Relaxed structures from a DFT study of Hf on Al's site in AlSb (F-43m)

They can include metastable forms and reference structures, such as a clean host or a free molecule. Learned potentials proposed many of the starting structures, and made any amorphous part.

A periodic cell (Al26HfSb27, charge +1), relaxed in r2SCAN+rVV10:
54
Lattice="9.2372 0 -9.2372 0 9.2372 -9.2372 9.2372 9.2372 0" pbc="T T T"
Sb 10.776 10.801 -16.942
Sb 13.841 13.844 -16.926
Sb 16.831 16.856 -16.823
Al 12.33 9.242 -15.382
Sb 13.855 10.803 -13.858
Sb 10.787 13.843 -13.872
Sb 13.855 16.938 -13.855
Sb 10.782 7.714 -13.846
Sb 7.707 10.787 -13.836
Sb 16.928 13.848 -13.841
Al 6.162 6.166 -12.31
Al 9.238 9.236 -12.304
Al 15.379 9.241 -12.333
Al 12.31 12.316 -12.308
Sb 10.89 16.855 -10.875
Sb 10.779 4.641 -10.775
Sb 7.697 7.7 -10.776
Sb 13.852 7.711 -10.779
Sb 4.641 10.787 -10.768
Sb 10.777 10.779 -10.776
Sb 16.919 10.829 -10.786
Sb 13.867 13.847 -10.782
Sb 7.709 13.858 -10.767
Hf 9.219 18.346 -9.253
Al 6.14 3.104 -9.201
Al 3.126 6.125 -9.2
Al 9.237 6.169 -9.237
Al 6.17 9.236 -9.235
Al 12.305 9.234 -9.239
Al 9.238 12.305 -9.236
Sb 7.699 4.639 -7.694
Sb 4.63 7.711 -7.689
Sb 10.776 7.7 -7.698
Sb 7.699 10.779 -7.697
Sb 13.833 10.784 -7.704
Sb 10.767 13.855 -7.704
Al 3.075 3.092 -6.157
Al 12.313 6.166 -6.163
Al 9.236 9.234 -6.168
Al 6.168 12.317 -6.164
Al 6.118 0.06 -6.116
Al 9.214 3.095 -6.149
Al 0.031 6.127 -6.109
Al 6.156 6.162 -6.147
Sb 4.618 4.621 -4.618
Sb 7.698 7.711 -4.62
Sb 10.767 10.784 -4.636
Al 3.119 0.059 -3.116
Al 0.031 3.103 -3.092
Al 6.163 3.095 -3.076
Al 9.218 6.123 -3.122
Al 3.087 6.163 -3.083
Al 3.091 3.097 -0.027
Al 6.116 6.125 -0.024

A periodic cell (Al26HfSb27, charge -1), relaxed in r2SCAN+rVV10:
54
Lattice="9.2372 0 -9.2372 0 9.2372 -9.2372 9.2372 9.2372 0" pbc="T T T"
Al 15.243 15.287 -18.416
Sb 10.735 10.658 -16.973
Sb 13.784 13.708 -16.877
Sb 16.739 16.898 -16.906
Al 9.205 6.24 -15.413
Al 12.41 9.394 -15.295
Al 15.309 12.195 -15.29
Sb 10.778 7.757 -13.884
Sb 7.674 10.802 -13.867
Sb 10.836 13.705 -13.925
Sb 16.893 13.901 -13.937
Sb 13.811 16.927 -13.902
Sb 14.1 10.54 -13.608
Al 9.301 15.288 -12.468
Al 9.229 3.188 -12.394
Al 12.419 12.193 -12.398
Al 12.298 6.194 -12.336
Al 9.223 9.252 -12.327
Al 15.368 15.403 -12.342
Sb 16.756 11.032 -10.954
Sb 10.813 16.899 -10.972
Sb 10.767 4.644 -10.791
Sb 7.666 7.712 -10.805
Sb 4.609 10.802 -10.795
Sb 10.757 10.813 -10.8
Sb 7.674 13.926 -10.802
Sb 13.772 13.902 -10.815
Sb 13.82 7.674 -10.734
Al 3.062 6.242 -9.264
Al 9.208 6.175 -9.264
Al 12.288 9.263 -9.251
Al 9.206 12.359 -9.268
Al 12.234 3.031 -9.248
Al 6.077 3.187 -9.243
Al 6.148 9.253 -9.245
Sb 7.681 4.642 -7.706
Sb 10.758 7.707 -7.72
Sb 4.589 7.76 -7.689
Sb 7.675 10.816 -7.712
Sb 13.808 10.834 -7.717
Sb 10.728 13.944 -7.744
Al 9.225 3.033 -6.237
Al 12.276 6.108 -6.197
Al 6.138 6.195 -6.174
Al 9.227 9.262 -6.188
Al 12.268 12.395 -6.204
Al 15.316 9.293 -6.139
Sb 7.747 7.672 -4.657
Sb 10.756 10.834 -4.662
Sb 4.594 4.654 -4.642
Al 3.103 0.059 -3.159
Al 6.142 3.122 -3.093
Al 7.121 8.272 -2.119
Hf 8.998 9.206 -0.245

A periodic cell (Al26HfSb27, charge -1, atomic moments summing to 1 μB), relaxed in r2SCAN+rVV10:
54
Lattice="9.2372 0 -9.2372 0 9.2372 -9.2372 9.2372 9.2372 0" pbc="T T T"
Sb 10.861 10.887 -16.85
Sb 13.864 13.872 -16.93
Sb 16.91 16.866 -16.912
Al 12.331 9.252 -15.381
Al 15.396 12.319 -15.394
Al 12.326 15.403 -15.386
Al 15.407 18.438 -15.409
Sb 10.776 7.692 -13.874
Sb 7.696 10.774 -13.877
Sb 13.86 10.785 -13.851
Sb 16.93 13.871 -13.861
Sb 13.855 16.961 -13.853
Sb 10.784 13.872 -13.848
Al 9.237 9.234 -12.336
Al 15.389 9.251 -12.323
Al 6.153 12.286 -12.319
Al 12.318 12.32 -12.314
Al 18.465 12.344 -12.338
Al 9.242 15.368 -12.311
Al 15.387 15.403 -12.323
Al 12.299 18.438 -12.302
Sb 10.779 4.63 -10.781
Sb 7.693 7.707 -10.782
Sb 13.872 7.694 -10.777
Sb 4.597 10.773 -10.778
Sb 10.782 10.762 -10.782
Sb 16.866 10.872 -10.846
Sb 7.693 13.828 -10.782
Sb 13.849 13.872 -10.778
Sb 10.792 16.869 -10.798
Hf 9.243 0.047 -9.225
Al 12.341 3.112 -9.231
Al 9.237 6.165 -9.237
Al 6.139 9.233 -9.237
Al 12.334 9.233 -9.235
Al 9.237 12.296 -9.237
Al 15.373 12.344 -9.246
Al 6.164 15.369 -9.235
Al 12.306 15.37 -9.241
Sb 7.693 4.63 -7.695
Sb 4.601 7.691 -7.697
Sb 10.781 7.706 -7.691
Sb 7.692 10.762 -7.693
Sb 13.876 10.774 -7.696
Sb 10.782 13.827 -7.692
Al 6.155 6.164 -6.155
Al 12.323 12.289 -6.152
Al 9.232 15.367 -6.166
Al 9.244 3.113 -6.133
Al 9.238 9.234 -6.139
Sb 4.62 4.608 -4.616
Sb 7.698 7.693 -4.603
Sb 10.779 10.776 -4.599
Al 3.082 6.165 -3.082

A periodic cell (Al26HfSb27, charge -3), relaxed in r2SCAN+rVV10:
54
Lattice="9.2372 0 -9.2372 0 9.2372 -9.2372 9.2372 9.2372 0" pbc="T T T"
Al 15.524 15.529 -18.378
Hf 9.656 9.63 -17.972
Sb 13.946 13.933 -16.936
Sb 17.02 17.052 -16.779
Sb 11.326 11.215 -16.418
Al 9.196 6.138 -15.293
Al 6.089 9.206 -15.292
Al 15.285 12.229 -15.324
Al 12.232 15.268 -15.345
Sb 13.721 10.556 -13.989
Sb 10.536 13.69 -14.047
Sb 10.786 7.701 -13.815
Sb 7.639 10.796 -13.806
Sb 16.882 13.791 -13.843
Sb 13.756 16.883 -13.841
Al 12.289 12.3 -12.56
Al 9.407 15.402 -12.357
Al 9.247 3.11 -12.292
Al 12.395 6.265 -12.257
Al 3.063 9.233 -12.29
Al 9.242 9.268 -12.32
Al 15.451 9.458 -12.313
Al 6.214 12.4 -12.256
Al 15.369 15.374 -12.32
Sb 13.792 13.777 -10.907
Sb 10.834 4.669 -10.779
Sb 7.711 7.696 -10.794
Sb 4.664 10.801 -10.795
Sb 10.813 10.836 -10.812
Sb 13.979 7.809 -10.736
Sb 17.08 10.804 -10.668
Sb 7.776 13.976 -10.743
Sb 10.736 17.027 -10.704
Al 12.382 15.406 -9.361
Al 6.193 3.18 -9.322
Al 3.17 12.376 -9.253
Al 9.269 6.185 -9.225
Al 6.202 9.259 -9.236
Al 12.353 9.305 -9.23
Al 9.281 12.363 -9.228
Sb 4.704 7.636 -7.76
Sb 7.689 4.693 -7.692
Sb 10.831 7.721 -7.683
Sb 7.718 10.826 -7.677
Sb 13.927 10.845 -7.691
Sb 10.811 13.953 -7.694
Al 2.263 8.417 -7.075
Al 8.524 2.253 -7.005
Al 3.123 3.149 -6.165
Al 6.22 6.225 -6.098
Al 9.262 9.257 -6.147
Sb 4.655 4.684 -4.575
Sb 10.815 10.834 -4.622
Sb 7.752 7.766 -4.529

A periodic cell (Al26HfSb27, charge -3, atomic moments summing to 0.9 μB), relaxed in r2SCAN+rVV10:
54
Lattice="9.2372 0 -9.2372 0 9.2372 -9.2372 9.2372 9.2372 0" pbc="T T T"
Al 15.488 15.485 -18.356
Hf 9.793 9.803 -17.888
Sb 13.844 13.795 -17.062
Sb 17.067 17.097 -16.894
Sb 11.576 11.119 -16.215
Al 12.246 15.232 -15.459
Al 15.252 12.217 -15.367
Al 18.376 15.394 -15.309
Sb 10.609 13.728 -13.958
Sb 13.813 10.525 -13.901
Sb 7.625 10.764 -13.869
Sb 16.832 13.781 -13.883
Sb 13.769 16.839 -13.93
Sb 10.741 7.648 -13.771
Al 12.315 12.217 -12.49
Al 15.344 15.358 -12.351
Al 9.186 3.109 -12.297
Al 12.38 6.217 -12.259
Al 9.2 9.259 -12.323
Al 6.21 12.366 -12.292
Al 9.368 15.445 -12.276
Al 15.504 9.403 -12.202
Sb 4.638 10.774 -10.858
Sb 13.783 13.784 -10.893
Sb 10.767 4.676 -10.805
Sb 7.647 7.701 -10.813
Sb 10.766 10.803 -10.786
Sb 13.946 7.757 -10.72
Sb 7.739 13.945 -10.747
Sb 10.787 17.089 -10.665
Sb 17.1 10.814 -10.588
Al 9.205 6.189 -9.258
Al 15.373 12.36 -9.3
Al 12.377 15.409 -9.334
Al 6.146 9.26 -9.248
Al 12.312 9.256 -9.235
Al 9.26 12.37 -9.215
Sb 7.646 4.672 -7.718
Sb 4.675 7.652 -7.722
Sb 10.767 7.696 -7.695
Sb 7.696 10.805 -7.696
Sb 13.843 10.825 -7.693
Sb 10.791 13.959 -7.674
Al 2.16 8.303 -7.042
Al 9.095 2.804 -6.469
Al 15.33 9.186 -6.158
Al 3.08 3.143 -6.146
Al 6.207 6.22 -6.1
Al 9.237 9.257 -6.144
Sb 4.648 4.666 -4.588
Sb 10.779 10.826 -4.61
Sb 7.745 7.754 -4.524
Al 12.314 9.193 -3.122
Al 2.944 2.944 -0.117

A periodic cell (Al26HfSb27, charge -2, atomic moments summing to 0.5 μB), relaxed in r2SCAN+rVV10:
54
Lattice="9.2372 0 -9.2372 0 9.2372 -9.2372 9.2372 9.2372 0" pbc="T T T"
Sb 10.726 10.677 -16.982
Sb 13.788 13.721 -16.894
Sb 16.747 16.912 -16.932
Al 18.418 15.486 -15.431
Al 12.39 9.403 -15.317
Al 15.302 12.206 -15.297
Sb 10.775 7.751 -13.896
Sb 7.671 10.798 -13.875
Sb 10.824 13.718 -13.921
Sb 16.901 13.9 -13.943
Sb 13.81 16.931 -13.898
Sb 14.082 10.544 -13.629
Al 9.296 15.306 -12.462
Al 12.416 12.202 -12.406
Al 18.445 12.411 -12.383
Al 12.297 6.196 -12.331
Al 9.224 9.25 -12.335
Al 15.364 15.391 -12.347
Sb 16.713 11.035 -10.994
Sb 10.78 16.91 -10.954
Sb 10.764 4.638 -10.799
Sb 7.665 7.707 -10.808
Sb 13.831 7.688 -10.763
Sb 4.598 10.796 -10.801
Sb 10.758 10.811 -10.802
Sb 7.665 13.922 -10.81
Sb 13.771 13.899 -10.809
Hf 18.222 9.249 -9.488
Al 6.088 3.173 -9.261
Al 3.047 6.246 -9.29
Al 9.209 6.167 -9.263
Al 12.297 9.249 -9.261
Al 9.201 12.361 -9.272
Al 12.231 3.033 -9.239
Al 15.246 6.072 -9.186
Al 6.139 9.25 -9.247
Sb 7.673 4.638 -7.706
Sb 10.758 7.706 -7.721
Sb 4.578 7.752 -7.694
Sb 7.672 10.812 -7.713
Sb 13.812 10.826 -7.721
Sb 10.727 13.943 -7.745
Al 9.234 3.034 -6.24
Al 12.279 6.106 -6.195
Al 6.141 6.195 -6.175
Al 9.219 9.25 -6.182
Al 15.325 9.275 -6.152
Al 12.261 12.382 -6.208
Sb 7.726 7.679 -4.653
Sb 10.75 10.825 -4.655
Sb 4.587 4.649 -4.647
Al 6.138 3.114 -3.097
Al 12.318 9.273 -3.144
Al 7.178 8.297 -2.077

A periodic cell (Al26HfSb27, atomic moments summing to 0.5 μB), relaxed in r2SCAN+rVV10:
54
Lattice="9.2372 0 -9.2372 0 9.2372 -9.2372 9.2372 9.2372 0" pbc="T T T"
Hf 9.233 9.235 -18.467
Sb 10.85 10.846 -16.851
Sb 13.839 13.849 -16.923
Sb 16.864 16.857 -16.88
Al 6.145 9.235 -15.379
Al 15.403 12.324 -15.392
Sb 10.781 7.709 -13.852
Sb 7.695 10.788 -13.858
Sb 13.858 10.798 -13.852
Sb 16.94 13.869 -13.852
Sb 13.858 16.943 -13.852
Sb 10.783 13.87 -13.844
Al 6.165 6.169 -12.313
Al 12.319 6.17 -12.311
Al 3.099 9.235 -12.323
Al 15.369 9.239 -12.337
Al 9.24 9.251 -12.319
Al 12.316 12.321 -12.307
Al 9.233 15.385 -12.314
Sb 10.781 4.632 -10.772
Sb 7.704 7.713 -10.778
Sb 13.857 7.705 -10.768
Sb 4.626 10.786 -10.78
Sb 10.78 10.784 -10.768
Sb 16.871 10.848 -10.85
Sb 7.702 13.855 -10.767
Sb 13.874 13.852 -10.778
Sb 10.857 16.867 -10.811
Al 6.146 3.095 -9.218
Al 3.118 6.128 -9.222
Al 9.239 6.169 -9.235
Al 6.163 9.247 -9.237
Al 12.318 9.241 -9.228
Al 9.244 12.32 -9.227
Al 6.128 15.36 -9.237
Sb 7.704 4.631 -7.692
Sb 4.633 7.705 -7.694
Sb 10.774 7.709 -7.689
Sb 7.703 10.784 -7.69
Sb 13.856 10.782 -7.689
Sb 10.789 13.857 -7.69
Al 6.167 6.166 -6.151
Al 12.314 6.168 -6.153
Al 3.087 3.081 -6.147
Al 9.233 3.108 -6.128
Al 0.019 6.146 -6.144
Al 3.116 9.237 -6.129
Al 9.241 9.247 -6.146
Sb 4.621 4.633 -4.614
Sb 7.704 7.706 -4.608
Sb 10.786 10.783 -4.607
Al 0.018 3.106 -3.097
Al 6.161 3.087 -3.079
Al 3.096 3.091 -0.01

A periodic cell (Al26HfSb27, charge -1, atomic moments summing to 1 μB), relaxed in r2SCAN+rVV10:
54
Lattice="9.2372 0 -9.2372 0 9.2372 -9.2372 9.2372 9.2372 0" pbc="T T T"
Al 12.223 12.219 -18.423
Al 15.356 15.36 -18.315
Sb 10.529 10.583 -17.196
Sb 13.794 13.783 -16.915
Sb 16.998 17.008 -16.939
Al 12.203 9.334 -15.518
Al 9.298 12.218 -15.502
Al 9.232 6.17 -15.386
Al 6.183 9.24 -15.377
Al 15.409 12.324 -15.366
Al 12.337 15.399 -15.376
Sb 10.801 7.733 -13.861
Sb 13.813 10.766 -13.903
Sb 10.794 13.783 -13.926
Sb 7.72 10.817 -13.839
Sb 16.958 13.852 -13.826
Sb 13.881 16.934 -13.838
Al 9.403 15.362 -12.355
Al 9.257 3.076 -12.267
Al 6.188 6.163 -12.294
Al 12.352 6.212 -12.294
Al 3.1 9.232 -12.295
Al 9.254 9.255 -12.312
Al 15.445 9.462 -12.272
Al 12.347 12.327 -12.312
Al 6.184 12.364 -12.292
Sb 10.823 4.649 -10.758
Sb 7.724 7.717 -10.757
Sb 4.64 10.811 -10.762
Sb 10.802 10.792 -10.762
Sb 13.89 13.853 -10.764
Sb 13.905 7.765 -10.732
Sb 7.752 13.889 -10.728
Sb 10.769 17.008 -10.719
Sb 17.156 10.76 -10.561
Al 3.091 6.174 -9.258
Al 6.212 3.078 -9.226
Al 9.259 6.164 -9.219
Al 6.17 9.253 -9.225
Al 12.347 9.278 -9.19
Al 9.29 12.332 -9.191
Sb 7.72 4.65 -7.657
Sb 4.617 7.731 -7.684
Sb 10.8 7.713 -7.676
Sb 7.721 10.79 -7.677
Sb 13.887 10.815 -7.66
Sb 10.816 13.887 -7.669
Al 3.115 3.116 -6.127
Al 6.182 6.213 -6.128
Al 9.29 9.276 -6.127
Sb 4.651 4.669 -4.59
Sb 7.745 7.761 -4.571
Sb 10.823 10.813 -4.59
Hf 7.856 7.836 -1.375

A periodic cell (Al26HfSb27, charge -1), relaxed in r2SCAN+rVV10:
54
Lattice="9.2372 0 -9.2372 0 9.2372 -9.2372 9.2372 9.2372 0" pbc="T T T"
Al 12.211 12.206 -18.44
Al 15.241 15.406 -18.292
Sb 10.538 10.57 -17.183
Sb 16.988 16.989 -16.978
Sb 13.803 13.721 -16.9
Al 12.229 9.353 -15.49
Al 9.27 12.204 -15.515
Al 9.234 6.198 -15.381
Al 12.352 15.365 -15.383
Sb 10.797 7.751 -13.856
Sb 7.695 10.804 -13.851
Sb 10.842 13.704 -13.943
Sb 13.884 10.719 -13.849
Sb 16.961 13.867 -13.826
Sb 13.866 16.932 -13.845
Al 9.46 15.364 -12.473
Al 9.246 3.074 -12.259
Al 6.18 6.171 -12.298
Al 12.331 6.223 -12.291
Al 9.243 9.265 -12.312
Al 12.388 12.283 -12.291
Al 12.308 18.461 -12.311
Al 15.498 9.418 -12.184
Sb 10.815 4.649 -10.762
Sb 7.721 7.719 -10.758
Sb 4.635 10.804 -10.778
Sb 10.788 10.797 -10.752
Sb 13.886 13.865 -10.76
Sb 7.746 13.986 -10.753
Sb 13.841 7.771 -10.697
Sb 10.728 16.975 -10.734
Sb 17.239 10.767 -10.481
Al 6.208 3.065 -9.242
Al 3.094 6.193 -9.247
Al 9.256 6.163 -9.219
Al 6.172 9.264 -9.23
Al 12.324 9.286 -9.155
Al 9.278 12.373 -9.21
Sb 7.706 4.646 -7.669
Sb 4.624 7.749 -7.68
Sb 10.808 7.692 -7.664
Sb 7.74 10.795 -7.69
Sb 13.871 10.84 -7.657
Sb 10.807 13.91 -7.669
Al 15.392 9.223 -6.171
Al 3.113 3.148 -6.12
Al 6.189 6.225 -6.137
Al 9.319 9.274 -6.137
Al 6.201 12.293 -6.104
Sb 4.649 4.703 -4.586
Sb 7.796 7.744 -4.6
Sb 10.817 10.836 -4.597
Al 6.183 3.148 -3.058
Hf 7.836 7.815 -1.401

A periodic cell (Al26HfSb27, charge -2, atomic moments summing to 0.5 μB), relaxed in r2SCAN+rVV10:
54
Lattice="9.2372 0 -9.2372 0 9.2372 -9.2372 9.2372 9.2372 0" pbc="T T T"
Hf 9.498 9.258 -18.214
Sb 13.946 13.904 -16.922
Sb 16.921 16.919 -16.788
Sb 11 11.085 -16.734
Al 12.336 15.401 -15.399
Al 15.283 12.207 -15.305
Al 18.418 15.322 -15.293
Sb 13.609 10.533 -14.104
Sb 7.722 10.832 -13.857
Sb 10.741 7.684 -13.843
Sb 16.893 13.736 -13.818
Sb 10.815 13.909 -13.785
Sb 13.885 16.944 -13.845
Al 15.324 9.437 -12.393
Al 12.414 12.215 -12.431
Al 9.233 3.047 -12.256
Al 6.189 6.122 -12.312
Al 12.339 6.216 -12.319
Al 9.249 9.258 -12.32
Al 6.208 12.379 -12.298
Sb 10.796 4.665 -10.797
Sb 7.698 7.728 -10.783
Sb 13.902 7.767 -10.795
Sb 4.649 10.831 -10.776
Sb 10.791 10.822 -10.788
Sb 13.911 13.754 -10.837
Sb 7.742 13.944 -10.758
Sb 10.937 16.942 -10.798
Sb 17.003 10.687 -10.727
Al 6.244 3.061 -9.265
Al 3.209 6.105 -9.308
Al 12.329 9.265 -9.251
Al 12.388 3.207 -9.248
Al 9.251 6.191 -9.242
Al 15.426 6.247 -9.213
Al 6.163 9.259 -9.227
Al 9.262 12.36 -9.223
Sb 7.694 4.677 -7.69
Sb 4.64 7.699 -7.721
Sb 10.796 7.726 -7.694
Sb 7.697 10.824 -7.688
Sb 13.876 10.816 -7.705
Sb 10.801 13.93 -7.701
Al 2.106 8.393 -7.132
Al 3.09 3.126 -6.173
Al 9.236 9.263 -6.156
Al 6.149 0.044 -6.131
Al 9.253 3.216 -6.112
Al 6.175 6.226 -6.144
Sb 4.641 4.657 -4.614
Sb 7.695 7.774 -4.571
Sb 10.797 10.813 -4.625
Al 3.134 0.047 -3.109
Al 9.299 6.258 -3.06

A periodic cell (Al26HfSb27, charge +1), relaxed in r2SCAN+rVV10:
54
Lattice="9.2372 0 -9.2372 0 9.2372 -9.2372 9.2372 9.2372 0" pbc="T T T"
Al 12.212 12.212 -18.416
Al 15.322 15.342 -18.294
Sb 10.553 10.576 -17.165
Sb 13.774 13.769 -16.893
Sb 17 16.987 -16.938
Al 12.199 9.319 -15.519
Al 9.302 12.212 -15.507
Al 9.261 6.156 -15.361
Al 6.178 9.261 -15.365
Al 15.429 12.333 -15.368
Al 12.339 15.425 -15.378
Sb 10.801 7.747 -13.858
Sb 13.78 10.803 -13.938
Sb 10.824 13.768 -13.944
Sb 7.738 10.815 -13.841
Sb 16.956 13.859 -13.817
Sb 13.885 16.94 -13.831
Al 9.43 15.342 -12.393
Al 9.276 3.092 -12.279
Al 6.192 6.173 -12.286
Al 12.337 6.191 -12.316
Al 9.25 9.25 -12.304
Al 3.115 9.261 -12.3
Al 15.375 9.468 -12.343
Al 12.348 12.333 -12.288
Sb 7.724 7.72 -10.755
Sb 13.94 7.735 -10.75
Sb 10.796 10.793 -10.766
Sb 7.732 13.94 -10.75
Sb 13.897 13.859 -10.759
Sb 10.824 4.647 -10.742
Sb 4.641 10.816 -10.742
Sb 10.78 16.988 -10.716
Sb 17.079 10.746 -10.634
Al 6.198 3.093 -9.203
Al 3.116 6.157 -9.216
Al 9.255 6.171 -9.225
Al 6.175 9.25 -9.229
Al 12.346 9.28 -9.194
Al 9.285 12.338 -9.195
Sb 7.738 4.646 -7.657
Sb 4.623 7.746 -7.677
Sb 10.795 7.714 -7.684
Sb 7.714 10.793 -7.683
Sb 13.892 10.803 -7.665
Sb 10.81 13.88 -7.668
Al 3.109 3.101 -6.133
Al 6.166 6.19 -6.142
Al 9.287 9.281 -6.132
Sb 4.64 4.657 -4.603
Sb 10.815 10.804 -4.586
Sb 7.733 7.733 -4.538
Al 6.167 3.112 -3.077
Hf 7.958 7.904 -1.283

A periodic cell (Al26HfSb27, charge -3), relaxed in r2SCAN+rVV10:
54
Lattice="9.2372 0 -9.2372 0 9.2372 -9.2372 9.2372 9.2372 0" pbc="T T T"
Al 12.233 12.228 -18.425
Al 15.379 15.38 -18.369
Sb 10.534 10.592 -17.185
Sb 17.025 17.032 -16.99
Sb 13.816 13.808 -16.936
Al 12.219 9.336 -15.5
Al 9.292 12.232 -15.488
Al 15.404 12.317 -15.374
Al 12.335 15.39 -15.374
Al 18.437 15.414 -15.419
Al 15.425 18.44 -15.41
Sb 10.791 7.714 -13.865
Sb 13.85 10.746 -13.867
Sb 7.699 10.808 -13.851
Sb 10.769 13.814 -13.892
Sb 16.959 13.851 -13.832
Sb 13.872 16.941 -13.84
Al 9.228 3.044 -12.261
Al 6.178 6.16 -12.301
Al 12.361 6.229 -12.267
Al 9.258 9.262 -12.318
Al 12.341 12.319 -12.318
Al 6.212 12.374 -12.27
Al 9.364 15.402 -12.319
Al 12.309 18.447 -12.286
Al 15.477 9.413 -12.238
Sb 10.811 4.637 -10.776
Sb 7.725 7.713 -10.757
Sb 4.638 10.808 -10.779
Sb 13.878 13.854 -10.761
Sb 13.865 7.809 -10.716
Sb 10.805 10.792 -10.746
Sb 7.77 13.846 -10.697
Sb 10.731 17.063 -10.669
Sb 17.188 10.724 -10.528
Al 15.45 12.282 -9.264
Al 12.297 15.42 -9.284
Al 9.266 6.155 -9.214
Al 6.167 9.261 -9.22
Al 12.347 9.268 -9.184
Al 9.296 12.335 -9.188
Sb 7.7 4.635 -7.675
Sb 4.616 7.715 -7.688
Sb 10.808 7.713 -7.672
Sb 7.74 10.79 -7.674
Sb 13.883 10.82 -7.657
Sb 10.827 13.88 -7.657
Al 3.14 3.128 -6.109
Al 6.21 6.225 -6.122
Al 9.302 9.266 -6.128
Sb 4.673 4.685 -4.57
Sb 7.756 7.812 -4.619
Sb 10.831 10.824 -4.598
Hf 7.809 7.802 -1.435

A periodic cell (Al26HfSb27, charge -2, atomic moments summing to 0.5 μB), relaxed in r2SCAN+rVV10:
54
Lattice="9.2372 0 -9.2372 0 9.2372 -9.2372 9.2372 9.2372 0" pbc="T T T"
Al 12.226 12.219 -18.429
Al 15.321 15.397 -18.331
Sb 10.536 10.585 -17.187
Sb 17.013 17.01 -16.979
Sb 13.813 13.771 -16.921
Al 12.221 9.345 -15.499
Al 9.286 12.218 -15.499
Al 9.217 6.185 -15.399
Al 15.415 12.305 -15.358
Al 12.345 15.378 -15.377
Al 15.413 18.45 -15.408
Sb 10.796 7.731 -13.863
Sb 13.862 10.732 -13.861
Sb 10.799 13.768 -13.916
Sb 7.701 10.806 -13.849
Sb 16.957 13.858 -13.831
Sb 13.869 16.941 -13.843
Al 9.402 15.387 -12.386
Al 9.236 3.063 -12.264
Al 6.177 6.166 -12.301
Al 12.345 6.224 -12.28
Al 9.252 9.26 -12.315
Al 12.359 12.303 -12.311
Al 6.201 12.379 -12.28
Al 12.309 18.452 -12.293
Al 15.485 9.413 -12.218
Sb 10.814 4.641 -10.769
Sb 7.723 7.714 -10.758
Sb 4.638 10.807 -10.777
Sb 10.799 10.791 -10.751
Sb 13.879 13.858 -10.764
Sb 13.85 7.785 -10.706
Sb 7.765 13.917 -10.725
Sb 10.731 17.011 -10.7
Sb 17.206 10.761 -10.514
Al 6.207 3.059 -9.251
Al 3.078 6.185 -9.264
Al 9.262 6.158 -9.216
Al 6.169 9.26 -9.224
Al 12.338 9.276 -9.169
Al 9.286 12.348 -9.199
Sb 7.705 4.638 -7.672
Sb 4.62 7.729 -7.683
Sb 10.809 7.703 -7.668
Sb 7.737 10.79 -7.679
Sb 13.879 10.829 -7.656
Sb 10.815 13.892 -7.663
Al 3.127 3.134 -6.113
Al 6.2 6.222 -6.13
Al 9.311 9.27 -6.132
Sb 4.662 4.692 -4.577
Sb 7.779 7.773 -4.614
Sb 10.824 10.829 -4.594
Hf 7.818 7.824 -1.417

A periodic cell (Al26HfSb27, charge -2, atomic moments summing to 1.4 μB), relaxed in r2SCAN+rVV10:
54
Lattice="9.2372 0 -9.2372 0 9.2372 -9.2372 9.2372 9.2372 0" pbc="T T T"
Al 12.217 12.213 -18.432
Al 15.375 15.371 -18.278
Sb 10.522 10.573 -17.201
Sb 13.794 13.774 -16.925
Sb 17.001 17.034 -16.945
Al 12.205 9.33 -15.514
Al 9.289 12.212 -15.503
Al 9.214 6.189 -15.397
Al 6.176 9.229 -15.393
Al 15.408 12.319 -15.368
Al 12.333 15.389 -15.384
Sb 10.802 7.724 -13.854
Sb 13.825 10.756 -13.894
Sb 10.792 13.776 -13.923
Sb 7.707 10.807 -13.843
Sb 16.957 13.855 -13.829
Sb 13.87 16.936 -13.844
Al 9.239 3.069 -12.255
Al 6.177 6.162 -12.301
Al 12.367 6.221 -12.281
Al 3.087 9.229 -12.296
Al 9.257 9.259 -12.312
Al 15.468 9.482 -12.254
Al 12.349 12.318 -12.312
Al 6.193 12.369 -12.29
Al 9.443 15.375 -12.338
Sb 10.821 4.653 -10.765
Sb 7.72 7.716 -10.759
Sb 4.641 10.808 -10.772
Sb 13.885 13.854 -10.76
Sb 13.94 7.753 -10.739
Sb 10.806 10.788 -10.748
Sb 7.738 13.913 -10.744
Sb 10.768 17.041 -10.704
Sb 17.173 10.746 -10.542
Al 3.082 6.19 -9.264
Al 6.222 3.069 -9.239
Al 9.263 6.167 -9.216
Al 6.169 9.259 -9.22
Al 12.37 9.255 -9.197
Al 9.271 12.349 -9.21
Sb 7.715 4.652 -7.659
Sb 4.627 7.723 -7.677
Sb 10.804 7.724 -7.675
Sb 7.734 10.789 -7.673
Sb 13.883 10.825 -7.663
Sb 10.805 13.896 -7.674
Al 3.11 3.128 -6.13
Al 6.201 6.22 -6.111
Al 9.287 9.257 -6.109
Sb 4.653 4.673 -4.589
Sb 10.819 10.825 -4.591
Sb 7.745 7.753 -4.541
Hf 7.794 7.772 -1.445
